Relaxed structures: Al3N2As

Biaxial strain was applied to Al3N2As in the (001) plane. Positive strain is tensile. Indices refer to the conventional cell of the ordered crystal (I-4m2). The atoms and the rest of the lattice relaxed, so that the only stress is the imposed one.

Al3N2As (I-4m2), relaxed in TM (VASP):
{"group": "I-4m2", "cell": {"a": 3.434, "c": 13.805}, "sites": [["Al", "2b", 0, 0, 0.5], ["Al", "4e", 0, 0, 0.1343], ["As", "2d", 0, 0.5, 0.75], ["N", "4f", 0, 0.5, 0.0647]]}

Al3N2As (I-4m2), -1.5% biaxial strain in the (001) plane, relaxed in r2SCAN (our DFT code):
{"group": "I-4m2", "cell": {"a": 3.382, "c": 14.237}, "sites": [["Al", "2b", 0, 0, 0.5], ["Al", "4e", 0, 0, 0.137], ["As", "2d", 0, 0.5, 0.75], ["N", "4f", 0, 0.5, 0.0667]]}

Al3N2As (I-4m2), -1.5% biaxial strain in the (001) plane, relaxed in PBEsol (our DFT code):
{"group": "I-4m2", "cell": {"a": 3.369, "c": 14.426}, "sites": [["Al", "2b", 0, 0, 0.5], ["Al", "4e", 0, 0, 0.1356], ["As", "2d", 0, 0.5, 0.75], ["N", "4f", 0, 0.5, 0.0671]]}

Al3N2As (I-4m2), -1.5% biaxial strain in the (001) plane, relaxed in TM (VASP):
{"group": "I-4m2", "cell": {"a": 3.382, "c": 14.218}, "sites": [["Al", "2b", 0, 0, 0.5], ["Al", "4e", 0, 0, 0.1352], ["As", "2d", 0, 0.5, 0.75], ["N", "4f", 0, 0.5, 0.0663]]}

Al3N2As (I-4m2), -0.75% biaxial strain in the (001) plane, relaxed in r2SCAN (our DFT code):
{"group": "I-4m2", "cell": {"a": 3.407, "c": 14.073}, "sites": [["Al", "2b", 0, 0, 0.5], ["Al", "4e", 0, 0, 0.1366], ["As", "2d", 0, 0.5, 0.75], ["N", "4f", 0, 0.5, 0.0661]]}

Al3N2As (I-4m2), -0.75% biaxial strain in the (001) plane, relaxed in PBEsol (our DFT code):
{"group": "I-4m2", "cell": {"a": 3.395, "c": 14.239}, "sites": [["Al", "2b", 0, 0, 0.5], ["Al", "4e", 0, 0, 0.1354], ["As", "2d", 0, 0.5, 0.75], ["N", "4f", 0, 0.5, 0.0664]]}

Al3N2As (I-4m2), -0.75% biaxial strain in the (001) plane, relaxed in TM (VASP):
{"group": "I-4m2", "cell": {"a": 3.407, "c": 14.013}, "sites": [["Al", "2b", 0, 0, 0.5], ["Al", "4e", 0, 0, 0.1349], ["As", "2d", 0, 0.5, 0.75], ["N", "4f", 0, 0.5, 0.0655]]}

Al3N2As (I-4m2), +0.75% biaxial strain in the (001) plane, relaxed in r2SCAN (our DFT code):
{"group": "I-4m2", "cell": {"a": 3.459, "c": 13.759}, "sites": [["Al", "2b", 0, 0, 0.5], ["Al", "4e", 0, 0, 0.1354], ["As", "2d", 0, 0.5, 0.75], ["N", "4f", 0, 0.5, 0.0649]]}

Al3N2As (I-4m2), +0.75% biaxial strain in the (001) plane, relaxed in PBEsol (our DFT code):
{"group": "I-4m2", "cell": {"a": 3.446, "c": 13.836}, "sites": [["Al", "2b", 0, 0, 0.5], ["Al", "4e", 0, 0, 0.1346], ["As", "2d", 0, 0.5, 0.75], ["N", "4f", 0, 0.5, 0.0648]]}

Al3N2As (I-4m2), +0.75% biaxial strain in the (001) plane, relaxed in TM (VASP):
{"group": "I-4m2", "cell": {"a": 3.459, "c": 13.622}, "sites": [["Al", "2b", 0, 0, 0.5], ["Al", "4e", 0, 0, 0.1337], ["As", "2d", 0, 0.5, 0.75], ["N", "4f", 0, 0.5, 0.0639]]}

Al3N2As (I-4m2), +1.5% biaxial strain in the (001) plane, relaxed in r2SCAN (our DFT code):
{"group": "I-4m2", "cell": {"a": 3.485, "c": 13.602}, "sites": [["Al", "2b", 0, 0, 0.5], ["Al", "4e", 0, 0, 0.1346], ["As", "2d", 0, 0.5, 0.75], ["N", "4f", 0, 0.5, 0.0642]]}

Al3N2As (I-4m2), +1.5% biaxial strain in the (001) plane, relaxed in PBEsol (our DFT code):
{"group": "I-4m2", "cell": {"a": 3.472, "c": 13.643}, "sites": [["Al", "2b", 0, 0, 0.5], ["Al", "4e", 0, 0, 0.1339], ["As", "2d", 0, 0.5, 0.75], ["N", "4f", 0, 0.5, 0.064]]}

Al3N2As (I-4m2), +1.5% biaxial strain in the (001) plane, relaxed in TM (VASP):
{"group": "I-4m2", "cell": {"a": 3.485, "c": 13.439}, "sites": [["Al", "2b", 0, 0, 0.5], ["Al", "4e", 0, 0, 0.1329], ["As", "2d", 0, 0.5, 0.75], ["N", "4f", 0, 0.5, 0.063]]}

Al3N2As (I-4m2), +1.5% biaxial strain in the (001) plane, relaxed in LDA (SIESTA):
{"group": "I-4m2", "cell": {"a": 3.459, "c": 13.509}, "sites": [["Al", "2b", 0, 0, 0.5], ["Al", "4e", 0, 0, 0.1339], ["As", "2d", 0, 0.5, 0.75], ["N", "4f", 0, 0.5, 0.0636]]}

Al3N2As (I-4m2), +1.5% biaxial strain in the (001) plane, other dimensions held, relaxed in r2SCAN (our DFT code):
{"group": "I-4m2", "cell": {"a": 3.485, "c": 13.91}, "sites": [["Al", "2b", 0, 0, 0.5], ["Al", "4e", 0, 0, 0.1358], ["As", "2d", 0, 0.5, 0.75], ["N", "4f", 0, 0.5, 0.0651]]}

Al3N2As (I-4m2), +1.5% biaxial strain in the (001) plane, other dimensions held, relaxed in PBEsol (our DFT code):
{"group": "I-4m2", "cell": {"a": 3.472, "c": 14.036}, "sites": [["Al", "2b", 0, 0, 0.5], ["Al", "4e", 0, 0, 0.135], ["As", "2d", 0, 0.5, 0.75], ["N", "4f", 0, 0.5, 0.0651]]}

Al3N2As (I-4m2), +1.5% biaxial strain in the (001) plane, other dimensions held, relaxed in TM (VASP):
{"group": "I-4m2", "cell": {"a": 3.485, "c": 13.816}, "sites": [["Al", "2b", 0, 0, 0.5], ["Al", "4e", 0, 0, 0.1342], ["As", "2d", 0, 0.5, 0.75], ["N", "4f", 0, 0.5, 0.0642]]}
